Relaxed structures: Ba3SrTa2O9

In Ba3SrTa2O9, one Ta atom in 4 was replaced by Al or Se. All runs used one cell of 30 atoms, in which the atoms and the lattice relaxed.

Al substituting for Ta in Ba3SrTa2O9 (P-3m1), 1 in 4, spin-polarized, relaxed in HSE06:
30
Lattice="5.8689 0 0 -2.9345 5.0827 0 0 0 15.3131" pbc="T T T"
Ba 0 0 0.018
O 2.934 0.005 0.023
O 1.472 2.539 0.023
O 4.397 2.539 0.023
Ta 2.934 1.694 1.289
O 1.548 0.893 2.305
O 4.321 0.893 2.305
O 2.934 3.296 2.305
Ba 0 3.388 2.377
Sr 0 0 3.849
O 0 1.985 5.293
O -1.216 4.09 5.293
O 1.216 4.09 5.293
Ba 2.934 1.694 5.366
Al 0 3.388 6.607
O -1.445 2.554 7.606
O 1.445 2.554 7.606
O 0 5.056 7.606
Ba 0 0 7.755
Ta 2.934 1.694 8.836
O 1.549 0.895 9.875
O 4.32 0.895 9.875
O 2.934 3.294 9.875
Ba 0 3.388 9.903
Sr 0 0 11.477
Ba 2.934 1.694 13.034
O 0 1.787 13.061
O -1.387 4.189 13.061
O 1.387 4.189 13.061
Ta 0 3.388 14.07

Al substituting for Ta in Ba3SrTa2O9 (P-3m1), 1 in 4, spin-polarized, relaxed in PBEsol:
30
Lattice="5.8592 0 0 -2.9296 5.0742 0 0 0 15.1242" pbc="T T T"
Ba 0 0 0.034
O 2.93 0.006 0.031
O 1.47 2.534 0.031
O 4.389 2.534 0.031
Ta 2.93 1.691 1.281
O 1.543 0.891 2.309
O 4.316 0.891 2.309
O 2.93 3.292 2.309
Ba 0 3.383 2.43
Sr 0 0 3.842
Ba 2.93 1.691 5.224
O 0 1.918 5.27
O -1.269 4.115 5.27
O 1.269 4.115 5.27
Al 0 3.383 6.437
O -1.443 2.55 7.495
O 1.443 2.55 7.495
O 0 5.049 7.495
Ba 0 0 7.562
Ta 2.93 1.691 8.7
O 1.543 0.891 9.749
O 4.316 0.891 9.749
O 2.93 3.293 9.749
Ba 0 3.383 9.771
Sr 0 0 11.324
Ba 2.93 1.691 12.865
O 0 1.775 12.893
O -1.393 4.187 12.893
O 1.393 4.187 12.893
Ta 0 3.383 13.904

Al substituting for Ta in Ba3SrTa2O9 (P-3m1), 1 in 4, spin-polarized, relaxed in r2SCAN:
30
Lattice="5.8884 0 0 -2.9442 5.0995 0 0 0 15.18" pbc="T T T"
Ba 0 0 0.021
O 2.944 0.005 0.026
O 1.477 2.547 0.026
O 4.412 2.547 0.026
Ta 2.944 1.7 1.275
O 1.559 0.9 2.311
O 4.329 0.9 2.311
O 2.944 3.299 2.311
Ba 0 3.4 2.413
Sr 0 0 3.838
Ba 2.944 1.7 5.243
O 0 1.992 5.243
O -1.219 4.103 5.243
O 1.219 4.103 5.243
Al 0 3.4 6.542
O -1.447 2.564 7.536
O 1.447 2.564 7.536
O 0 5.071 7.536
Ba 0 0 7.665
Ta 2.944 1.7 8.743
O 1.562 0.902 9.805
O 4.326 0.902 9.805
O 2.944 3.296 9.805
Ba 0 3.4 9.876
Sr 0 0 11.371
Ba 2.944 1.7 12.842
O 0 1.799 12.931
O -1.386 4.2 12.931
O 1.386 4.2 12.931
Ta 0 3.4 13.952

Al substituting for Ta in Ba3SrTa2O9 (P-3m1), 1 in 4, spin-polarized, relaxed in r2SCAN+rVV10:
30
Lattice="5.8722 0 0 -2.9361 5.0855 0 0 0 15.0523" pbc="T T T"
Ba 0 0 0.023
O 2.936 0.005 0.028
O 1.472 2.54 0.028
O 4.4 2.54 0.028
Ta 2.936 1.695 1.263
O 1.555 0.898 2.308
O 4.317 0.898 2.308
O 2.936 3.29 2.308
Ba 0 3.39 2.424
Sr 0 0 3.819
Ba 2.936 1.695 5.154
O 0 1.994 5.186
O -1.21 4.089 5.186
O 1.21 4.089 5.186
Al 0 3.39 6.493
O -1.443 2.557 7.471
O 1.443 2.557 7.471
O 0 5.056 7.471
Ba 0 0 7.599
Ta 2.936 1.695 8.66
O 1.56 0.901 9.734
O 4.312 0.901 9.734
O 2.936 3.284 9.734
Ba 0 3.39 9.836
Sr 0 0 11.273
Ba 2.936 1.695 12.684
O 0 1.795 12.811
O -1.382 4.188 12.811
O 1.382 4.188 12.811
Ta 0 3.39 13.838

Al substituting for Ta in Ba3SrTa2O9 (P-3m1), 1 in 4, spin-polarized, relaxed in HISS:
30
Lattice="5.8503 0 0 -2.9251 5.0665 0 0 0 15.2022" pbc="T T T"
Ba 0 0 0.016
O 2.925 0.005 0.022
O 1.467 2.531 0.022
O 4.383 2.531 0.022
Ta 2.925 1.689 1.272
O 1.547 0.893 2.294
O 4.303 0.893 2.294
O 2.925 3.28 2.294
Ba 0 3.378 2.394
Sr 0 0 3.821
O 0 1.985 5.247
O -1.206 4.074 5.247
O 1.206 4.074 5.247
Ba 2.925 1.689 5.288
Al 0 3.378 6.576
O -1.441 2.546 7.553
O 1.441 2.546 7.553
O 0 5.041 7.553
Ba 0 0 7.696
Ta 2.925 1.689 8.768
O 1.548 0.894 9.81
O 4.302 0.894 9.81
O 2.925 3.279 9.81
Ba 0 3.378 9.879
Sr 0 0 11.394
Ba 2.925 1.689 12.89
O 0 1.787 12.96
O -1.377 4.173 12.96
O 1.377 4.173 12.96
Ta 0 3.378 13.974

Se substituting for Ta in Ba3SrTa2O9 (P-3m1), 1 in 4, spin-polarized, relaxed in HSE06:
30
Lattice="5.9484 0 0 -2.9742 5.1515 0 0 0 15.1724" pbc="T T T"
Ba 0 0 0.028
O 2.974 0.004 0.059
O 1.491 2.573 0.059
O 4.457 2.573 0.059
Ta 2.974 1.717 1.307
O 1.584 0.915 2.329
O 4.364 0.915 2.329
O 2.974 3.322 2.329
Ba 0 3.434 2.326
Sr 0 0 3.82
Ba 2.974 1.717 5.341
O 0 1.946 5.27
O -1.289 4.178 5.27
O 1.289 4.178 5.27
Se 0 3.434 6.16
O 2.974 0.085 7.522
O 1.561 2.533 7.522
O 4.388 2.533 7.522
Ba 0 0 7.641
Ta 2.974 1.717 8.813
Ba 0 3.434 9.642
O 1.571 0.907 9.818
O 4.378 0.907 9.818
O 2.974 3.338 9.818
Sr 0 0 11.389
Ba 2.974 1.717 12.913
O 0 1.818 12.973
O -1.4 4.243 12.973
O 1.4 4.243 12.973
Ta 0 3.434 13.947

Se substituting for Ta in Ba3SrTa2O9 (P-3m1), 1 in 4, spin-polarized, relaxed in PBEsol:
30
Lattice="5.9142 0 0 -2.9571 5.1219 0 0 0 15.1274" pbc="T T T"
Ba 0 0 0.037
O 2.957 0.004 0.057
O 1.482 2.559 0.057
O 4.432 2.559 0.057
Ta 2.957 1.707 1.303
O 1.563 0.902 2.323
O 4.352 0.902 2.323
O 2.957 3.318 2.323
Ba 0 3.415 2.342
Sr 0 0 3.819
O 0 1.91 5.239
O -1.303 4.167 5.239
O 1.303 4.167 5.239
Ba 2.957 1.707 5.3
Se 0 3.415 6.16
O 2.957 0.079 7.5
O 1.547 2.522 7.5
O 4.367 2.522 7.5
Ba 0 0 7.601
Ta 2.957 1.707 8.782
Ba 0 3.415 9.633
O 1.549 0.894 9.787
O 4.365 0.894 9.787
O 2.957 3.333 9.787
Sr 0 0 11.359
Ba 2.957 1.707 12.895
O 0 1.792 12.932
O -1.405 4.226 12.932
O 1.405 4.226 12.932
Ta 0 3.415 13.912

Se substituting for Ta in Ba3SrTa2O9 (P-3m1), 1 in 4, spin-polarized, relaxed in r2SCAN:
30
Lattice="5.9672 0 0 -2.9836 5.1677 0 0 0 15.0795" pbc="T T T"
Ba 0 0 0.029
O 2.984 0.004 0.056
O 1.495 2.582 0.056
O 4.472 2.582 0.056
Ta 2.984 1.723 1.288
O 1.594 0.921 2.327
O 4.373 0.921 2.327
O 2.984 3.327 2.327
Ba 0 3.445 2.356
Sr 0 0 3.801
Ba 2.984 1.723 5.245
O 0 1.949 5.22
O -1.296 4.193 5.22
O 1.296 4.193 5.22
Se 0 3.445 6.128
O 2.984 0.091 7.486
O 1.571 2.538 7.486
O 4.397 2.538 7.486
Ba 0 0 7.587
Ta 2.984 1.723 8.758
Ba 0 3.445 9.655
O 1.582 0.914 9.785
O 4.385 0.914 9.785
O 2.984 3.341 9.785
Sr 0 0 11.324
Ba 2.984 1.723 12.759
O 0 1.829 12.874
O -1.4 4.253 12.874
O 1.4 4.253 12.874
Ta 0 3.445 13.863

Se substituting for Ta in Ba3SrTa2O9 (P-3m1), 1 in 4, spin-polarized, relaxed in r2SCAN+rVV10:
30
Lattice="5.9483 0 0 -2.9742 5.1514 0 0 0 14.9423" pbc="T T T"
Ba 0 0 0.031
O 2.974 0.003 0.055
O 1.489 2.574 0.055
O 4.459 2.574 0.055
Ta 2.974 1.717 1.27
O 1.59 0.918 2.321
O 4.358 0.918 2.321
O 2.974 3.315 2.321
Ba 0 3.434 2.372
Sr 0 0 3.78
Ba 2.974 1.717 5.146
O 0 1.942 5.17
O -1.292 4.18 5.17
O 1.292 4.18 5.17
Se 0 3.434 6.09
O 2.974 0.082 7.413
O 1.558 2.535 7.413
O 4.39 2.535 7.413
Ba 0 0 7.51
Ta 2.974 1.717 8.666
Ba 0 3.434 9.621
O 1.581 0.913 9.707
O 4.368 0.913 9.707
O 2.974 3.326 9.707
Sr 0 0 11.218
Ba 2.974 1.717 12.587
O 0 1.824 12.741
O -1.395 4.24 12.741
O 1.395 4.24 12.741
Ta 0 3.434 13.738

Se substituting for Ta in Ba3SrTa2O9 (P-3m1), 1 in 4, spin-polarized, relaxed in HISS:
30
Lattice="5.9285 0 0 -2.9642 5.1342 0 0 0 15.0131" pbc="T T T"
Ba 0 0 0.03
O 2.964 0.003 0.064
O 1.485 2.565 0.064
O 4.443 2.565 0.064
Ta 2.964 1.711 1.288
O 1.585 0.915 2.323
O 4.343 0.915 2.323
O 2.964 3.304 2.323
Ba 0 3.423 2.351
Sr 0 0 3.795
Ba 2.964 1.711 5.225
O 0 1.951 5.218
O -1.274 4.159 5.218
O 1.274 4.159 5.218
Se 0 3.423 6.106
O 2.964 0.08 7.432
O 1.551 2.527 7.432
O 4.377 2.527 7.432
Ba 0 0 7.556
Ta 2.964 1.711 8.699
Ba 0 3.423 9.589
O 1.572 0.908 9.72
O 4.356 0.908 9.72
O 2.964 3.319 9.72
Sr 0 0 11.267
Ba 2.964 1.711 12.702
O 0 1.817 12.829
O -1.391 4.226 12.829
O 1.391 4.226 12.829
Ta 0 3.423 13.808
